Relaxed structures: Ge3Si

A uniaxial stress strained Ge3Si along [100]. Positive strain is tensile. Indices refer to the conventional cell of the ordered crystal (C2/m). On the cubic axes of the simpler crystal in which Si and Ge aren't told apart, [100] is of the type <655>. The atoms and the rest of the lattice relaxed, so that the only stress is the imposed one.

Ge3Si (C2/m), relaxed in r2SCAN (VASP):
{"group": "C2/m", "cell": {"a": 25.978, "b": 3.971, "c": 6.863, "beta": 95.0}, "sites": [["Ge", "4i", 0.0138, 0, 0.6766], ["Ge", "4i", 0.1084, 0, 0.7047], ["Ge", "4i", 0.1386, 0.5, 0.5409], ["Ge", "4i", 0.1396, 0, 0.052], ["Ge", "4i", 0.2333, 0.5, 0.5759], ["Ge", "4i", 0.2345, 0, 0.0798], ["Si", "4i", 0.0164, 0.5, 0.1671], ["Si", "4i", 0.1075, 0.5, 0.2004]]}

Ge3Si (C2/m), relaxed in PBEsol (GPAW):
{"group": "C2/m", "cell": {"a": 26.026, "b": 3.982, "c": 6.876, "beta": 94.98}, "sites": [["Ge", "4i", 0.0138, 0, 0.6767], ["Ge", "4i", 0.1083, 0, 0.7046], ["Ge", "4i", 0.1384, 0.5, 0.5406], ["Ge", "4i", 0.1397, 0, 0.0519], ["Ge", "4i", 0.2332, 0.5, 0.5755], ["Ge", "4i", 0.2346, 0, 0.0801], ["Si", "4i", 0.0164, 0.5, 0.1668], ["Si", "4i", 0.1074, 0.5, 0.1998]]}

Ge3Si (C2/m), +0.5% uniaxial strain along [100], relaxed in r2SCAN (VASP):
{"group": "C2/m", "cell": {"a": 26.122, "b": 3.967, "c": 6.86, "beta": 95.06}, "sites": [["Ge", "4i", 0.014, 0, 0.6766], ["Ge", "4i", 0.1083, 0, 0.7047], ["Ge", "4i", 0.1387, 0.5, 0.541], ["Ge", "4i", 0.1397, 0, 0.0522], ["Ge", "4i", 0.2332, 0.5, 0.5758], ["Ge", "4i", 0.2344, 0, 0.0798], ["Si", "4i", 0.0164, 0.5, 0.1672], ["Si", "4i", 0.1074, 0.5, 0.2004]]}

Ge3Si (C2/m), +0.5% uniaxial strain along [100], relaxed in PBEsol (GPAW):
{"group": "C2/m", "cell": {"a": 26.146, "b": 3.978, "c": 6.872, "beta": 95.04}, "sites": [["Ge", "4i", 0.0138, 0, 0.6767], ["Ge", "4i", 0.1082, 0, 0.7046], ["Ge", "4i", 0.1385, 0.5, 0.5406], ["Ge", "4i", 0.1397, 0, 0.052], ["Ge", "4i", 0.2331, 0.5, 0.5755], ["Ge", "4i", 0.2345, 0, 0.08], ["Si", "4i", 0.0165, 0.5, 0.1668], ["Si", "4i", 0.1073, 0.5, 0.1997]]}

Ge3Si (C2/m), +1% uniaxial strain along [100], relaxed in r2SCAN (VASP):
{"group": "C2/m", "cell": {"a": 26.252, "b": 3.966, "c": 6.86, "beta": 95.11}, "sites": [["Ge", "4i", 0.0141, 0, 0.6766], ["Ge", "4i", 0.1082, 0, 0.7047], ["Ge", "4i", 0.1387, 0.5, 0.5411], ["Ge", "4i", 0.1397, 0, 0.0522], ["Ge", "4i", 0.2332, 0.5, 0.5758], ["Ge", "4i", 0.2343, 0, 0.0797], ["Si", "4i", 0.0165, 0.5, 0.1672], ["Si", "4i", 0.1073, 0.5, 0.2004]]}

Ge3Si (C2/m), +1% uniaxial strain along [100], relaxed in PBEsol (GPAW):
{"group": "C2/m", "cell": {"a": 26.276, "b": 3.974, "c": 6.868, "beta": 95.09}, "sites": [["Ge", "4i", 0.0139, 0, 0.6768], ["Ge", "4i", 0.1081, 0, 0.7045], ["Ge", "4i", 0.1386, 0.5, 0.5407], ["Ge", "4i", 0.1398, 0, 0.052], ["Ge", "4i", 0.233, 0.5, 0.5755], ["Ge", "4i", 0.2344, 0, 0.0799], ["Si", "4i", 0.0166, 0.5, 0.1668], ["Si", "4i", 0.1073, 0.5, 0.1997]]}

Ge3Si (C2/m), +1.5% uniaxial strain along [100], relaxed in r2SCAN (VASP):
{"group": "C2/m", "cell": {"a": 26.382, "b": 3.961, "c": 6.853, "beta": 95.17}, "sites": [["Ge", "4i", 0.0141, 0, 0.6767], ["Ge", "4i", 0.1081, 0, 0.7047], ["Ge", "4i", 0.1388, 0.5, 0.5413], ["Ge", "4i", 0.1398, 0, 0.0524], ["Ge", "4i", 0.2331, 0.5, 0.5757], ["Ge", "4i", 0.2343, 0, 0.0797], ["Si", "4i", 0.0166, 0.5, 0.1673], ["Si", "4i", 0.1073, 0.5, 0.2004]]}

Ge3Si (C2/m), +1.5% uniaxial strain along [100], relaxed in PBEsol (GPAW):
{"group": "C2/m", "cell": {"a": 26.406, "b": 3.971, "c": 6.864, "beta": 95.15}, "sites": [["Ge", "4i", 0.014, 0, 0.6769], ["Ge", "4i", 0.108, 0, 0.7045], ["Ge", "4i", 0.1387, 0.5, 0.5408], ["Ge", "4i", 0.1399, 0, 0.0521], ["Ge", "4i", 0.233, 0.5, 0.5754], ["Ge", "4i", 0.2343, 0, 0.0798], ["Si", "4i", 0.0166, 0.5, 0.1669], ["Si", "4i", 0.1072, 0.5, 0.1997]]}

Ge3Si (C2/m), +1.5% uniaxial strain along [100], other dimensions held, relaxed in r2SCAN (VASP):
{"group": "C2/m", "cell": {"a": 26.382, "b": 3.972, "c": 6.865, "beta": 95.07}, "sites": [["Ge", "4i", 0.0141, 0, 0.6767], ["Ge", "4i", 0.1081, 0, 0.7046], ["Ge", "4i", 0.1388, 0.5, 0.5411], ["Ge", "4i", 0.1398, 0, 0.0523], ["Ge", "4i", 0.2331, 0.5, 0.5757], ["Ge", "4i", 0.2343, 0, 0.0797], ["Si", "4i", 0.0165, 0.5, 0.1672], ["Si", "4i", 0.1073, 0.5, 0.2003]]}

Ge3Si (C2/m), +1.5% uniaxial strain along [100], other dimensions held, relaxed in PBEsol (GPAW):
{"group": "C2/m", "cell": {"a": 26.406, "b": 3.982, "c": 6.878, "beta": 95.05}, "sites": [["Ge", "4i", 0.014, 0, 0.6768], ["Ge", "4i", 0.1081, 0, 0.7045], ["Ge", "4i", 0.1386, 0.5, 0.5408], ["Ge", "4i", 0.1398, 0, 0.052], ["Ge", "4i", 0.233, 0.5, 0.5755], ["Ge", "4i", 0.2343, 0, 0.0799], ["Si", "4i", 0.0166, 0.5, 0.1668], ["Si", "4i", 0.1072, 0.5, 0.1997]]}
